W3NbS4Se4 (P-6m2)

This crystal was built from W3MoS4Se4 (P-6m2; itself made from WSe2 by substitution) by replacing Mo by Nb.

VASP relaxed the cell in PBE+D3(BJ), with PBE PAW potentials (S, Se, Nb_sv, W_sv), a 450 eV cutoff, Gaussian smearing of 0.1 eV.

Computing times, on virtual CPUs of a shared server
Method | k-points | One run
PBE+D3(BJ) (VASP) | 12×12×2 | 3.2 min on 6 CPUs
One run is the wall time to compute the 12-atom cell from scratch, at fixed geometry with those k-points, plus any analysis of its bands, orbitals and charges, which differs between methods.

The density of states is a broadened average over interpolated bands, and can be 20% or more from the value at the Fermi level itself. The orbitals' densities at the program's own Fermi level add up to more than the PBE+D3(BJ) density of states. Two such values in three are over 10% too low, and some by half. The formation energy's elemental references include the S8 molecule.

The crystal is hexagonal (P-6m2). Its primitive cell in extended XYZ format, in Å:
12
Lattice="1.6218 2.809 0 -3.2436 0 0 0 0 24.8597" pbc="T T T"
S 0 0 7.748
S 0 0 4.661
S 0 0 20.199
S 0 0 17.111
Se 0 1.873 1.7
Se 0 1.873 23.16
Se 0 1.873 14.18
Se 0 1.873 10.679
Nb 0 0 12.43
W 0 1.873 6.205
W 0 0 0
W 0 1.873 18.655

Property | PBE+D3(BJ)
Formation energy (eV/atom) | −0.791
Volume per atom (Å³) | 18.88
Density of states within 0.4 eV of E_F (states/eV per atom) | 0.23

It has no band gap in PBE+D3(BJ), and the states at the Fermi level are mainly Nb d and Se p.